Relaxed structures: Pb3ZnS4

In Pb3ZnS4 at 6 GPa, every S atom was replaced by Se or Te. Each began in the structure of Pb3ZnS4, and the atoms and the lattice relaxed at 6 GPa within its symmetry.

Pb3ZnS4 (R-3m), at 6 GPa, relaxed in r2SCAN (VASP):
{"group": "R-3m", "cell": {"a": 3.923, "c": 39.424}, "sites": [["Pb", "3b", 0, 0, 0.5], ["Pb", "6c", 0, 0, 0.2561], ["S", "6c", 0, 0, 0.1219], ["S", "6c", 0, 0, 0.3651], ["Zn", "3a", 0, 0, 0]]}

Pb3ZnS4 (R-3m), at 6 GPa, relaxed in PBE+D3 (CP2K):
{"group": "R-3m", "cell": {"a": 3.941, "c": 39.45}, "sites": [["Pb", "3b", 0, 0, 0.5], ["Pb", "6c", 0, 0, 0.2563], ["S", "6c", 0, 0, 0.1217], ["S", "6c", 0, 0, 0.3648], ["Zn", "3a", 0, 0, 0]]}

Pb3ZnSe4 (R-3m), at 6 GPa, relaxed in PBEsol (VASP):
{"group": "R-3m", "cell": {"a": 4.033, "c": 40.196}, "sites": [["Pb", "3b", 0, 0, 0.5], ["Pb", "6c", 0, 0, 0.2557], ["Se", "6c", 0, 0, 0.122], ["Se", "6c", 0, 0, 0.3653], ["Zn", "3a", 0, 0, 0]]}

Pb3ZnSe4 (R-3m), at 6 GPa, relaxed in PBE+D3 (CP2K):
{"group": "R-3m", "cell": {"a": 4.09, "c": 40.427}, "sites": [["Pb", "3b", 0, 0, 0.5], ["Pb", "6c", 0, 0, 0.2559], ["Se", "6c", 0, 0, 0.1219], ["Se", "6c", 0, 0, 0.3655], ["Zn", "3a", 0, 0, 0]]}

Pb3ZnTe4 (R-3m), at 6 GPa, relaxed in PBEsol (VASP):
{"group": "R-3m", "cell": {"a": 4.243, "c": 42.521}, "sites": [["Pb", "3b", 0, 0, 0.5], ["Pb", "6c", 0, 0, 0.2551], ["Te", "6c", 0, 0, 0.1223], ["Te", "6c", 0, 0, 0.3665], ["Zn", "3a", 0, 0, 0]]}

Pb3ZnTe4 (R-3m), at 6 GPa, relaxed in r2SCAN (VASP):
{"group": "R-3m", "cell": {"a": 4.299, "c": 42.933}, "sites": [["Pb", "3b", 0, 0, 0.5], ["Pb", "6c", 0, 0, 0.2549], ["Te", "6c", 0, 0, 0.1224], ["Te", "6c", 0, 0, 0.3668], ["Zn", "3a", 0, 0, 0]]}

Pb3ZnTe4 (R-3m), at 6 GPa, relaxed in PBE+D3 (CP2K):
{"group": "R-3m", "cell": {"a": 4.324, "c": 42.389}, "sites": [["Pb", "3b", 0, 0, 0.5], ["Pb", "6c", 0, 0, 0.2554], ["Te", "6c", 0, 0, 0.1222], ["Te", "6c", 0, 0, 0.3667], ["Zn", "3a", 0, 0, 0]]}
